Relaxed structures: Pd2Ni3GeSi3

Shear strain was applied to Pd2Ni3GeSi3 between [010] and [100]. The strain is the decrease of the right angle between them, in hundredths of a radian. Indices refer to the conventional cell of the ordered crystal (Amm2). Only the atoms relaxed in the strained cells.

Pd2Ni3GeSi3 (Amm2), +1.2% shear strain between [010] and [100], relaxed in r2SCAN (VASP):
{"group": "C2", "cell": {"a": 10.806, "b": 6.015, "c": 3.581, "beta": 90.69}, "sites": [["Ge", "2b", 0, 0.4083, 0.5], ["Ni", "2a", 0, 0.7299, 0], ["Ni", "4c", 0.1199, 0.1249, 0.9998], ["Pd", "4c", 0.2066, 0.8069, 0.4998], ["Si", "2b", 0, 0.983, 0.5], ["Si", "4c", 0.1759, 0.5076, 0.9993]]}

Pd2Ni3GeSi3 (Amm2), +1.2% shear strain between [010] and [100], relaxed in PBEsol (VASP):
{"group": "C2", "cell": {"a": 10.769, "b": 5.986, "c": 3.573, "beta": 90.69}, "sites": [["Ge", "2b", 0, 0.4102, 0.5], ["Ni", "2a", 0, 0.7311, 0], ["Ni", "4c", 0.1196, 0.1246, 0.0002], ["Pd", "4c", 0.2071, 0.8059, 0.4995], ["Si", "2b", 0, 0.9814, 0.5], ["Si", "4c", 0.1766, 0.5082, 0.9994]]}

Pd2Ni3GeSi3 (Amm2), +2.4% shear strain between [010] and [100], relaxed in r2SCAN (VASP):
{"group": "C2", "cell": {"a": 10.806, "b": 6.015, "c": 3.581, "beta": 91.38}, "sites": [["Ge", "2b", 0, 0.4079, 0.5], ["Ni", "2a", 0, 0.7299, 0], ["Ni", "4c", 0.1199, 0.125, 0.9997], ["Pd", "4c", 0.2066, 0.8069, 0.4994], ["Si", "2b", 0, 0.9827, 0.5], ["Si", "4c", 0.1759, 0.5078, 0.9986]]}

Pd2Ni3GeSi3 (Amm2), +2.4% shear strain between [010] and [100], relaxed in PBEsol (VASP):
{"group": "C2", "cell": {"a": 10.769, "b": 5.986, "c": 3.574, "beta": 91.38}, "sites": [["Ge", "2b", 0, 0.4098, 0.5], ["Ni", "2a", 0, 0.731, 0], ["Ni", "4c", 0.1196, 0.1247, 0.0003], ["Pd", "4c", 0.2072, 0.8059, 0.499], ["Si", "2b", 0, 0.9811, 0.5], ["Si", "4c", 0.1766, 0.5084, 0.9987]]}

Pd2Ni3GeSi3 (Amm2), +3.6% shear strain between [010] and [100], relaxed in r2SCAN (VASP):
{"group": "C2", "cell": {"a": 10.807, "b": 6.015, "c": 3.581, "beta": 92.06}, "sites": [["Ge", "2b", 0, 0.4073, 0.5], ["Ni", "2a", 0, 0.7298, 0], ["Ni", "4c", 0.1198, 0.1253, 0.9995], ["Pd", "4c", 0.2067, 0.807, 0.499], ["Si", "2b", 0, 0.9821, 0.5], ["Si", "4c", 0.1759, 0.5081, 0.9979]]}

Pd2Ni3GeSi3 (Amm2), +3.6% shear strain between [010] and [100], relaxed in PBEsol (VASP):
{"group": "C2", "cell": {"a": 10.77, "b": 5.986, "c": 3.574, "beta": 92.06}, "sites": [["Ge", "2b", 0, 0.4092, 0.5], ["Ni", "2a", 0, 0.7309, 0], ["Ni", "4c", 0.1195, 0.125, 0.0005], ["Pd", "4c", 0.2073, 0.806, 0.4984], ["Si", "2b", 0, 0.9805, 0.5], ["Si", "4c", 0.1766, 0.5087, 0.998]]}
